Relaxed structures: WO3

One point defect at a time was put into WO3: O vacancy (next to 1 W); O vacancy (next to 2 W); O interstitial. The perfect cell has 32 atoms. Its lattice was held, and the atoms relaxed.

A neutral O vacancy (next to 1 W) in WO3 (P4/nmm), 32-atom cell, relaxed in PBEsol (Quantum ESPRESSO):
{"group": "I4mm", "cell": {"a": 10.663, "c": 7.848}, "sites": [["O", "2a", 0, 0, 0.4994], ["O", "4b", 0, 0.5, 0.4889], ["O", "8c", 0.1217, 0.1217, 0.7776], ["O", "8c", 0.1225, 0.1225, 0.2309], ["O", "8c", 0.239, 0.239, 0.5021], ["O", "16e", 0.1257, 0.3739, 0.7446], ["W", "2a", 0, 0, 0.2659], ["W", "2a", 0, 0, 0.7321], ["W", "4b", 0, 0.5, 0.2169], ["W", "8c", 0.2497, 0.2497, 0.2744]]}

A neutral O interstitial in WO3 (P4/nmm), 32-atom cell, spin-polarized, relaxed in PBEsol (Quantum ESPRESSO):
{"group": "I-4m2", "cell": {"a": 10.663, "c": 7.848}, "sites": [["O", "2d", 0, 0.5, 0.75], ["O", "8g", 0.1244, 0.1244, 0.5], ["O", "8g", 0.1245, 0.1245, 0], ["O", "8i", 0, 0.2482, 0.2431], ["O", "8i", 0, 0.2522, 0.7442], ["O", "16j", 0.1263, 0.3737, 0.4957], ["W", "8i", 0, 0.2496, 0.468], ["W", "8i", 0, 0.2503, 0.9702]]}
